Tetragonal Sn5Cd3O8 from first principles

Sn5Cd3O8 was modelled from Sn5Zn3O8 (P4mm; itself made from SnO by substitution) by replacing Zn by Cd.

Method
rev-vdW-DF2: plane-wave DFT (VASP), gave the structure

Computing times, on virtual CPUs of a shared server
Method | k-points | One run
rev-vdW-DF2 (VASP) | 9×9×2 | 2.8 min on 12 CPUs
One run is the wall time to compute the 16-atom cell from scratch, at fixed geometry with those k-points, plus any analysis of its bands, orbitals and charges, which differs between methods.

A machine-learned potential finds that this structure, once disturbed, distorts and gains at least 37 meV per atom. The density of states is a broadened average over interpolated bands, and can be 20% or more from the value at the Fermi level itself.

Properties
Property | rev-vdW-DF2
Formation energy (eV/atom) | −1.168
Volume per atom (Å³) | 18.43
Density of states within 0.4 eV of E_F (states/eV per atom) | 0.24

It has no band gap in rev-vdW-DF2.

Structure
Tetragonal, P4mm (No. 99), with a = 3.944 Å, c = 18.953 Å
O 2c (0, 1/2, 0.9970), 2c (0, 1/2, 0.2460), 2c (0, 1/2, 0.5017), 2c (0, 1/2, 0.7534)
Cd 1b (1/2, 1/2, 0.5563), 1a (0, 0, 0.4559), 1a (0, 0, 0.8117)
Sn 1a (0, 0, 0.0547), 1b (1/2, 1/2, 0.1844), 1a (0, 0, 0.3029), 1b (1/2, 1/2, 0.7035), 1b (1/2, 1/2, 0.9345)